Relaxed structures: CrRu3Al2

In CrRu3Al2, every Ru atom was replaced by Ni, Cu or Os. Each began in the structure of CrRu3Al2, and the atoms and the lattice relaxed within its symmetry.

CrRu3Al2 (Cmmm), spin-polarized, relaxed in SOGGA11 (VASP) (doubtful):
{"group": "Cmmm", "cell": {"a": 4.227, "b": 12.69, "c": 2.974}, "sites": [["Al", "4i", 0, 0.3339, 0], ["Cr", "2a", 0, 0, 0], ["Ru", "2c", 0, 0.5, 0.5], ["Ru", "4j", 0, 0.1637, 0.5]]}

CrRu3Al2 (Cmmm), spin-polarized, relaxed in LDA (GPAW) (doubtful):
{"group": "Cmmm", "cell": {"a": 4.159, "b": 12.487, "c": 2.921}, "sites": [["Al", "4i", 0, 0.3338, 0], ["Cr", "2a", 0, 0, 0], ["Ru", "2c", 0, 0.5, 0.5], ["Ru", "4j", 0, 0.163, 0.5]]}

CrOs3Al2 (Cmmm), spin-polarized, relaxed in SOGGA11 (VASP) (doubtful):
{"group": "Cmmm", "cell": {"a": 4.249, "b": 12.8, "c": 2.992}, "sites": [["Al", "4i", 0, 0.3334, 0], ["Cr", "2a", 0, 0, 0], ["Os", "2c", 0, 0.5, 0.5], ["Os", "4j", 0, 0.1642, 0.5]]}

CrOs3Al2 (Cmmm), spin-polarized, relaxed in LDA (GPAW) (doubtful):
{"group": "Cmmm", "cell": {"a": 4.182, "b": 12.587, "c": 2.933}, "sites": [["Al", "4i", 0, 0.3332, 0], ["Cr", "2a", 0, 0, 0], ["Os", "2c", 0, 0.5, 0.5], ["Os", "4j", 0, 0.1634, 0.5]]}

CrNi3Al2 (Cmmm), held on the lattice of CrRu3Al2, spin-polarized, relaxed in PBEsol (VASP):
{"group": "Cmmm", "cell": {"a": 4.2, "b": 12.558, "c": 2.942}, "sites": [["Al", "4i", 0, 0.3373, 0], ["Cr", "2a", 0, 0, 0], ["Ni", "2c", 0, 0.5, 0.5], ["Ni", "4j", 0, 0.1693, 0.5]]}
